Crystal record: MgCd3Mn4O8 (P3m1)

This crystal was modelled from MgCd3Zn4O8 (P3m1; itself made from MgZn7O8 by substitution) by replacing Zn by Mn.

We optimised the atoms and lattice with plane-wave PBEsol in VASP, keeping the symmetry. For comparison we relaxed it with the machine-learned potential CHGNet 0.3.0.

Computing times, on virtual CPUs of a shared server
Method | k-points | One run
PBEsol (VASP) | 6×6×6 | 3.6 min on 12 CPUs
CHGNet 0.3.0 | n/a | under 1 s on 1 CPU
One run is the wall time to compute the 16-atom cell from scratch, at fixed geometry with those k-points, plus any analysis of its bands, orbitals and charges, which differs between methods.

PBEsol often misses the gap of magnetic compounds like this one. The formation energy's elemental references include antiferromagnetic fcc Mn. Bulk MgCd3Mn4O8 was computed with parallel spins. At its relaxed geometry under PBEsol, one antiparallel start ends about 135 meV per magnetic atom lower, so the moment, gap and stability given are not the ground state's.

The crystal is trigonal (P3m1). Its primitive cell in POSCAR format:
MgCd3Mn4O8
1.0
-3.4124 -5.9105 0
6.8249 0 0
0 0 5.5479
O Mg Mn Cd
8 1 4 3
Direct
0 0 0.8615
0.6667 0.3333 0.3659
0.9772 0.4886 0.8544
0.5114 0.4886 0.8544
0.5114 0.0228 0.8544
0.1641 0.8359 0.4108
0.6717 0.8359 0.4108
0.1641 0.3283 0.4108
0 0 0.5105
0.5017 0.0035 0.4926
0.9965 0.4983 0.4926
0.5017 0.4983 0.4926
0.6667 0.3333 0.9938
0.1692 0.8308 0.009
0.6615 0.8308 0.009
0.1692 0.3385 0.009

Method | Formation energy (eV/atom) | Spin moment per atom (μB) | Volume per atom (Å³) | Bulk modulus (GPa)
PBEsol | −1.327 | 1.23 | 13.99 | n/a
CHGNet 0.3.0 | n/a | n/a | 15.00 | 74

It has no band gap in PBEsol, and the states at the Fermi level are mainly Mn d and O p.

At 0 K, CHGNet 0.3.0 finds no imaginary vibration in a supercell of 32 atoms.